Relaxed structures: AuCu3

Films of AuCu3 with (111) faces were cut to different thicknesses. Each has the bulk's composition, and bare surfaces. The in-plane lattice was held at the bulk's, and all atoms relaxed.

The (111) surface of AuCu3 (Pm-3m), 4.3 Å film, relaxed in PBEsol (GPAW):
8
Lattice="5.2766 0 0 -2.6383 4.5697 0 0 0 15.1542" pbc="T T F"
Au 0 3.046 6.406
Cu 1.298 0.749 6.548
Cu 3.978 0.749 6.548
Cu 2.638 3.071 6.548
Cu 0 1.499 8.606
Cu -1.34 3.82 8.606
Cu 1.34 3.82 8.606
Au 2.638 1.523 8.748

The (111) surface of AuCu3 (Pm-3m), 6.5 Å film, relaxed in PBEsol (GPAW):
12
Lattice="5.2766 0 0 -2.6383 4.5697 0 0 0 17.3083" pbc="T T F"
Au 0 3.046 6.465
Cu 1.279 0.738 6.553
Cu 3.998 0.738 6.553
Cu 2.638 3.093 6.553
Cu 0 1.523 8.654
Au 2.638 1.523 8.654
Cu -1.319 3.808 8.654
Cu 1.319 3.808 8.654
Au 0 0 10.843
Cu -1.279 2.308 10.756
Cu 1.279 2.308 10.756
Cu 0 4.523 10.756

The (111) surface of AuCu3 (Pm-3m), 8.6 Å film, relaxed in PBEsol (GPAW):
16
Lattice="5.2766 0 0 -2.6383 4.5697 0 0 0 19.4625" pbc="T T F"
Au 0 3.046 6.462
Cu 1.279 0.738 6.557
Cu 3.997 0.738 6.557
Cu 2.638 3.093 6.557
Cu 0 1.531 8.656
Au 2.638 1.523 8.675
Cu -1.312 3.804 8.656
Cu 1.312 3.804 8.656
Au 0 0 10.788
Cu -1.312 2.289 10.806
Cu 1.312 2.289 10.806
Cu 0 4.561 10.806
Cu 1.359 0.785 12.906
Cu 3.917 0.785 12.906
Cu 2.638 3 12.906
Au 0 3.046 13
